Relaxed structures: Sb2Se3

In Sb2Se3, one Se atom in 24 (2-fold site) was replaced by As or Br. All runs used one cell of 40 atoms, in which the atoms and the lattice relaxed.

As substituting for Se (2-fold site) in Sb2Se3 (Pnma), 1 in 24, relaxed in PBE+D3(BJ) (VASP):
40
Lattice="0 -7.9479 0 11.7389 0 -0.02 -0.0191 3.974 11.2389" pbc="T T T"
Sb 1.779 -4.967 0.457
As 7.456 -4.967 0.493
Sb 1.778 -0.993 0.469
Se 7.392 -0.993 0.562
Se 11.088 -4.967 1.503
Se 11.086 -0.993 1.498
Sb 6.073 -6.917 1.793
Sb 6.073 -3.018 1.793
Se 2.536 -6.955 2.263
Se 2.536 -2.98 2.263
Se 8.395 -3.004 3.334
Se 8.395 1.017 3.334
Sb 0.213 -2.983 3.724
Sb 0.213 0.996 3.724
Se 5.21 -4.967 4.122
Se 5.191 -0.993 4.145
Se 1.518 -4.967 5.05
Sb 7.637 -4.967 5.139
Se 1.522 -0.993 5.055
Sb 7.625 -0.993 5.118
Sb 4.1 -2.957 6.047
Sb 4.1 0.97 6.047
Se 10.219 -2.981 6.191
Se 10.219 0.994 6.191
Se 6.517 -2.968 7.164
Se 6.517 0.981 7.164
Sb 11.502 -4.967 7.531
Sb 11.526 -0.993 7.534
Se 3.314 -4.967 7.853
Se 3.306 -0.993 7.86
Se 9.195 -0.993 8.981
Se 9.182 2.98 8.985
Sb 5.611 2.98 9.257
Sb 5.644 -0.993 9.373
Se 0.626 -2.977 9.745
Se 0.626 0.99 9.745
Se 4.308 -2.985 10.644
Se 4.308 0.998 10.644
Sb 9.931 -2.975 10.791
Sb 9.931 0.988 10.791

Br substituting for Se (2-fold site) in Sb2Se3 (Pnma), 1 in 24, relaxed in PBE+D3(BJ) (VASP):
40
Lattice="0 -8.0587 0 11.6202 0 -0.0187 -0.0181 4.0293 11.3314" pbc="T T T"
Sb 1.786 -5.037 0.418
Sb 1.787 -1.007 0.404
Br 7.338 -5.037 0.653
Se 7.27 -1.007 0.683
Se 10.993 -5.037 1.466
Se 10.994 -1.007 1.462
Sb 5.923 -7.151 2.094
Sb 5.923 -2.922 2.094
Se 2.521 -7.052 2.216
Se 2.521 -3.022 2.216
Se 8.29 -3.023 3.421
Se 8.29 1.008 3.421
Sb 0.221 -3.016 3.713
Sb 0.221 1.001 3.713
Se 5.171 -1.007 4.071
Se 5.139 -5.037 4.16
Se 1.477 -5.037 5.033
Se 1.495 -1.007 5.026
Sb 7.583 -5.037 5.205
Sb 7.598 -1.007 5.272
Sb 3.975 -3.084 6.154
Se 10.109 -3.022 6.234
Se 10.109 1.008 6.234
Sb 3.975 1.069 6.154
Se 6.43 -3.005 7.124
Se 6.43 0.99 7.124
Sb 11.388 -5.037 7.547
Sb 11.364 -1.007 7.542
Se 3.316 -5.037 7.944
Se 3.262 -1.007 7.901
Se 9.092 -1.007 9.057
Se 9.089 3.022 9.061
Sb 5.555 -1.007 9.265
Sb 5.682 3.022 9.538
Se 0.656 -3.024 9.793
Se 0.656 1.01 9.793
Se 4.335 -3.009 10.683
Se 4.335 0.994 10.683
Sb 9.869 -3.029 10.84
Sb 9.869 1.015 10.84
